Computed properties of NaSbO2 (P4mm)

NaSbO2 was modelled from AgSbO2 (P4mm; itself made from SnO by substitution) by replacing Ag by Cu, then replacing Cu by Na.

Structure relaxed by rev-vdW-DF2 in the program VASP. Also run on that structure: the hybrid HSE06 (VASP) and r2SCAN+rVV10 (VASP). Relaxed separately: LDA (Quantum ESPRESSO).

Computing times, on virtual CPUs of a shared server
Method | k-points | One run
rev-vdW-DF2 (VASP) | 9×9×10 | not given
LDA (Quantum ESPRESSO) | 9×9×10 | 63 s on 1 CPU
r2SCAN+rVV10 (VASP) | 9×9×10 | not given
HSE06 (VASP) | 5×5×6 | not given
One run is the wall time to compute the 4-atom cell from scratch, at fixed geometry with those k-points, plus any analysis of its bands, orbitals and charges, which differs between methods.

The HSE06 k-mesh misses a band edge, which was reached by a step of 0.14 eV along the rev-vdW-DF2 bands. In rev-vdW-DF2, the conduction edge lies off the points of symmetry and was only roughly located, which at times puts the electron mass 10% or more off. In rev-vdW-DF2, the valence edge lies off the points of symmetry and was only roughly located, which at times puts the hole mass 10% or more off.

The crystal is tetragonal (P4mm). Its primitive cell in POSCAR format:
NaSbO2
1.0
3.9425 0 0
0 3.9425 0
0 0 3.8226
O Na Sb
2 1 1
Direct
0.5 0 0.0276
0 0.5 0.0276
0.5 0.5 0.7193
0 0 0.2254

Na has 4 O at 2.30 Å; Sb has 4 O at 2.11 Å.

At 0 K, rev-vdW-DF2 finds it unstable against strain.

Band gap (eV): rev-vdW-DF2 gives 1.05, HSE06 gives 1.64, r2SCAN+rVV10 gives 1.19, LDA gives 0.72
Formation energy (eV/atom): rev-vdW-DF2 gives −1.453
Volume per atom (Å³): rev-vdW-DF2 gives 14.85, LDA gives 13.63
Harmonic-mean electron mass (m_e): rev-vdW-DF2 gives 0.689, r2SCAN+rVV10 gives 0.503, LDA gives 0.208
Harmonic-mean hole mass (m_e): rev-vdW-DF2 gives 0.85, r2SCAN+rVV10 gives 0.88, LDA gives 0.74
Highest TO phonon at Γ (cm⁻¹): rev-vdW-DF2 gives 406

In rev-vdW-DF2 the gap is indirect; the valence edge is mainly O p; the conduction edge is mainly Sb p and O p. Local-orbital PBE in the program CP2K has no result, as it failed a test of convergence.